Relaxed structures: SnTe

Hydrostatic pressure was applied to SnTe. The atoms and the lattice relaxed at each pressure.

SnTe (Fm-3m), at 1.5 GPa, relaxed in r2SCAN (VASP):
{"group": "Fm-3m", "cell": {"a": 6.304}, "sites": [["Sn", "4a", 0, 0, 0], ["Te", "4b", 0, 0, 0.5]]}

SnTe (Fm-3m), at 3 GPa, relaxed in r2SCAN (VASP):
{"group": "Fm-3m", "cell": {"a": 6.245}, "sites": [["Sn", "4a", 0, 0, 0], ["Te", "4b", 0, 0, 0.5]]}

SnTe (Fm-3m), at 6 GPa, relaxed in r2SCAN (VASP):
{"group": "Fm-3m", "cell": {"a": 6.146}, "sites": [["Sn", "4a", 0, 0, 0], ["Te", "4b", 0, 0, 0.5]]}
